Relaxed structures: VAu3

In VAu3, one V atom in 8 was replaced by Nb, Ta or W. All runs used one cell of 32 atoms, in which the atoms and the lattice relaxed.

VAu3 (Pmmn), spin-polarized, relaxed in PBEsol:
{"group": "Pmmn", "origin": 2, "cell": {"a": 4.65, "b": 5.821, "c": 4.817}, "sites": [["Au", "2b", 0.25, 0.75, 0.8447], ["Au", "4e", 0.25, 0.0012, 0.3329], ["V", "2a", 0.25, 0.25, 0.8362]]}

Nb substituting for V in VAu3 (Pmmn), 1 in 8, spin-polarized, relaxed in PBEsol:
{"group": "Imm2", "cell": {"a": 9.316, "b": 11.682, "c": 9.636}, "sites": [["Au", "4c", 0.2485, 0, 0.8286], ["Au", "4c", 0.249, 0, 0.3269], ["Au", "4d", 0, 0.1246, 0.9168], ["Au", "4d", 0, 0.1246, 0.4158], ["Au", "4d", 0, 0.2498, 0.6724], ["Au", "4d", 0, 0.2512, 0.1723], ["Au", "4d", 0, 0.3752, 0.4183], ["Au", "4d", 0, 0.3755, 0.9148], ["Au", "8e", 0.2487, 0.1251, 0.5832], ["Au", "8e", 0.2496, 0.1258, 0.0841], ["Nb", "2b", 0, 0.5, 0.1674], ["V", "2a", 0, 0, 0.1678], ["V", "2a", 0, 0, 0.6681], ["V", "2b", 0, 0.5, 0.6671], ["V", "8e", 0.2499, 0.2498, 0.8321]]}

Ta substituting for V in VAu3 (Pmmn), 1 in 8, spin-polarized, relaxed in PBEsol:
{"group": "Imm2", "cell": {"a": 9.315, "b": 11.674, "c": 9.638}, "sites": [["Au", "4c", 0.2486, 0, 0.3262], ["Au", "4c", 0.249, 0, 0.8286], ["Au", "4d", 0, 0.1247, 0.9169], ["Au", "4d", 0, 0.1247, 0.4162], ["Au", "4d", 0, 0.25, 0.6728], ["Au", "4d", 0, 0.2517, 0.1724], ["Au", "4d", 0, 0.3753, 0.4179], ["Au", "4d", 0, 0.376, 0.9154], ["Au", "8e", 0.2492, 0.1247, 0.5833], ["Au", "8e", 0.2496, 0.1261, 0.0838], ["Ta", "2b", 0, 0.5, 0.1678], ["V", "2a", 0, 0, 0.1676], ["V", "2a", 0, 0, 0.6686], ["V", "2b", 0, 0.5, 0.6669], ["V", "8e", 0.2496, 0.2501, 0.832]]}

W substituting for V in VAu3 (Pmmn), 1 in 8, spin-polarized, relaxed in PBEsol:
{"group": "Imm2", "cell": {"a": 9.304, "b": 11.667, "c": 9.624}, "sites": [["Au", "4c", 0.2478, 0, 0.3261], ["Au", "4c", 0.2498, 0, 0.8277], ["Au", "4d", 0, 0.1241, 0.9159], ["Au", "4d", 0, 0.1253, 0.4166], ["Au", "4d", 0, 0.251, 0.6723], ["Au", "4d", 0, 0.2518, 0.1724], ["Au", "4d", 0, 0.3761, 0.4171], ["Au", "4d", 0, 0.3767, 0.9163], ["Au", "8e", 0.2492, 0.126, 0.0835], ["Au", "8e", 0.2497, 0.1243, 0.5839], ["V", "2a", 0, 0, 0.1681], ["V", "2a", 0, 0, 0.6675], ["V", "2b", 0, 0.5, 0.6675], ["V", "8e", 0.2491, 0.2509, 0.8328], ["W", "2b", 0, 0.5, 0.1672]]}
